Relaxed structures: GaAl4AsSb4

Films of GaAl4AsSb4 were cut with (010) or (100) faces. Each has the bulk's composition, and bare surfaces. Indices refer to the conventional cell of the ordered crystal (Imm2). The in-plane lattice was held at the bulk's, and all atoms relaxed.

GaAl4AsSb4 (Imm2), relaxed in r2SCAN+rVV10:
{"group": "Imm2", "cell": {"a": 4.287, "b": 21.426, "c": 6.038}, "sites": [["Al", "4d", 0, 0.0923, 0.9923], ["Al", "4d", 0, 0.2999, 0.9945], ["As", "2a", 0, 0, 0.7483], ["Ga", "2b", 0, 0.5, 0.0237], ["Sb", "4d", 0, 0.1967, 0.7512], ["Sb", "4d", 0, 0.4033, 0.751]]}

The (010) surface of GaAl4AsSb4 (Imm2), 10.7 Å film, relaxed in HSE06:
10
Lattice="6.0577 0 0 0 4.2975 0 0 0 21.5796" pbc="T T F"
Sb 4.427 2.149 6.296
Al 5.745 0 7.023
Sb 1.673 0 8.725
Al 3.254 2.149 8.719
Ga 6.039 0 10.79
As 4.651 2.149 10.79
Sb 1.673 0 12.855
Al 3.254 2.149 12.861
Al 5.745 0 14.557
Sb 4.427 2.149 15.284

The (010) surface of GaAl4AsSb4 (Imm2), 10.7 Å film, relaxed in PBEsol:
10
Lattice="6.0382 0 0 0 4.2895 0 0 0 21.5796" pbc="T T F"
Sb 4.396 2.145 6.297
Al 5.706 0 7.061
Sb 1.678 0 8.735
Al 3.259 2.145 8.728
Ga 6.026 0 10.79
As 4.654 2.145 10.79
Sb 1.678 0 12.845
Al 3.259 2.145 12.851
Al 5.706 0 14.518
Sb 4.396 2.145 15.282

The (010) surface of GaAl4AsSb4 (Imm2), 10.7 Å film, relaxed in r2SCAN:
10
Lattice="6.0587 0 0 0 4.3016 0 0 0 21.5796" pbc="T T F"
Sb 4.426 2.151 6.293
Al 5.747 0 7.013
Sb 1.671 0 8.724
Al 3.256 2.151 8.723
Ga 6.04 0 10.79
As 4.655 2.151 10.79
Sb 1.671 0 12.856
Al 3.256 2.151 12.857
Al 5.747 0 14.567
Sb 4.426 2.151 15.287

The (010) surface of GaAl4AsSb4 (Imm2), 10.7 Å film, relaxed in r2SCAN+rVV10:
10
Lattice="6.0381 0 0 0 4.2868 0 0 0 21.5796" pbc="T T F"
Sb 4.403 2.143 6.296
Al 5.728 0 7.018
Sb 1.666 0 8.732
Al 3.248 2.143 8.728
Ga 6.02 0 10.79
As 4.644 2.143 10.79
Sb 1.666 0 12.848
Al 3.248 2.143 12.851
Al 5.728 0 14.562
Sb 4.403 2.143 15.283

The (100) surface of GaAl4AsSb4 (Imm2), 8.6 Å film, relaxed in r2SCAN+rVV10:
40
Lattice="6.0381 0 0 0 21.4265 0 0 0 19.4343" pbc="T T F"
Sb 4.522 2.089 6.17
Sb 4.578 6.535 6.159
Sb 4.578 14.892 6.159
Sb 4.522 19.337 6.17
As 4.58 10.713 6.486
Al 3.373 4.332 6.996
Al 3.373 17.094 6.996
Ga 3.193 0 7.07
Al 3.357 8.707 7.066
Al 3.357 12.719 7.066
Al 5.921 2.017 8.454
Al 5.86 6.438 8.506
Al 5.86 14.988 8.506
Al 5.921 19.41 8.454
As 1.336 0 8.665
Sb 1.351 4.25 8.678
Ga 5.746 10.713 8.661
Sb 1.351 17.176 8.678
Sb 1.349 8.618 8.764
Sb 1.349 12.808 8.764
Sb 4.368 2.095 10.67
Sb 4.368 19.332 10.67
Ga 2.727 0 10.773
Sb 4.371 6.463 10.757
As 4.355 10.713 10.769
Sb 4.371 14.963 10.757
Al 2.841 4.275 10.929
Al 2.841 17.152 10.929
Al 2.902 8.697 10.98
Al 2.902 12.73 10.98
Al 0.338 2.006 12.368
Al 0.354 6.381 12.438
Ga 0.174 10.713 12.364
Al 0.354 15.046 12.438
Al 0.338 19.42 12.368
As 1.561 0 12.948
Sb 1.559 4.179 13.276
Sb 1.503 8.624 13.265
Sb 1.503 12.802 13.265
Sb 1.559 17.248 13.276
